Hexagonal Sc3IrRh2Sn3 from first principles

The starting structure is a calculated one from the Open Quantum Materials Database.

How was it computed?
r2SCAN: meta-GGA DFT (our DFT code), gave the structure
HSE06: hybrid DFT (our DFT code), at the r2SCAN geometry
PBEsol: plane-wave DFT (our DFT code), relaxed for itself
PET-OMAD-S: machine-learned potential, relaxed for itself

Computing times, on virtual CPUs of a shared AMD EPYC server
Method | k-points | One run
r2SCAN (our DFT code) | 5×5×8 | 40 s on 1 CPU
r2SCAN (VASP) | 5×5×8 | not given
PBEsol (our DFT code) | 5×5×8 | 22 s on 1 CPU
TM (VASP) | 5×5×8 | not given
r2SCAN+SOC (our DFT code) | 5×5×8 | 2.2 min on 4 CPUs
HSE06 (our DFT code) | 5×5×8 | 70 s on 6 CPUs
PET-OMAD-S | n/a | under 1 s on 1 CPU
One run is the wall time to compute the 9-atom cell from scratch, at fixed geometry with those k-points, plus any analysis of its bands, orbitals and charges, which differs between methods.

HSE06 tends to make a metal's bands too wide and its moments too large, so a GGA is often nearer to measurement. The density of states is a broadened average over interpolated bands, and can be 20% or more from the value at the Fermi level itself.

Where are the atoms?
{"space_group": "P-62m (No. 189)", "abc_angstrom": [7.408, 7.408, 3.592], "angles": [90, 90, 120], "sites": [["Sc", "3f", 0, 0.6053, 0], ["Rh", "2d", 0.3333, 0.6667, 0.5], ["Sn", "3g", 0, 0.2735, 0.5], ["Ir", "1a", 0, 0, 0]]}

What is known of its stability?
At 0 K, PBEsol finds no imaginary vibration at the zone centre.

What does the calculation predict?
Formation energy (eV/atom): r2SCAN gives −0.879, PBEsol gives −0.848, PET-OMAD-S gives −0.866
Volume per atom (Å³): r2SCAN gives 18.97, PBEsol gives 18.55, PET-OMAD-S gives 18.42
Bulk modulus (GPa): PBEsol gives 131, PET-OMAD-S gives 126
Density of states at E_F (states/eV per atom): r2SCAN gives 0.62, HSE06 gives 0.51, PBEsol gives 0.66
Shear modulus (GPa): PBEsol gives 44, PET-OMAD-S gives 46
Debye temperature from elasticity (K): PBEsol gives 283, PET-OMAD-S gives 288
Highest phonon at Γ (cm⁻¹): PBEsol gives 240, PET-OMAD-S gives 238

It has no band gap in r2SCAN. It has none in HSE06 either.